Relaxed structures: InGaS2

Sheets with different numbers of (0001) layers were taken from layered InGaS2, stacked as in the bulk. Each sheet stands free in vacuum, and its atoms and in-plane lattice relaxed.

A sheet of InGaS2 (P3m1), 2 layers, relaxed in PBE+D3(BJ) (GPAW):
8
Lattice="3.7272 0 0 -1.8636 3.2278 0 0 0 25.8316" pbc="T T F"
S 1.864 1.076 6.475
Ga 0 0 7.528
In 0 0 10.15
S 1.864 1.076 11.417
S 0 2.152 14.398
Ga 1.864 1.076 15.445
In 1.864 1.076 18.067
S 0 2.152 19.339

A sheet of InGaS2 (P3m1), 4 layers, relaxed in PBE+D3(BJ) (GPAW):
16
Lattice="3.7288 0 0 -1.8644 3.2292 0 0 0 41.6104" pbc="T T F"
S 1.864 1.076 6.492
Ga 0 0 7.543
In 0 0 10.165
S 1.864 1.076 11.431
S 0 2.153 14.398
Ga 1.864 1.076 15.443
In 1.864 1.076 18.061
S 0 2.153 19.328
S 1.864 1.076 22.266
Ga 0 0 23.31
In 0 0 25.929
S 1.864 1.076 27.195
S 0 2.153 30.164
Ga 1.864 1.076 31.21
In 1.864 1.076 33.831
S 0 2.153 35.103
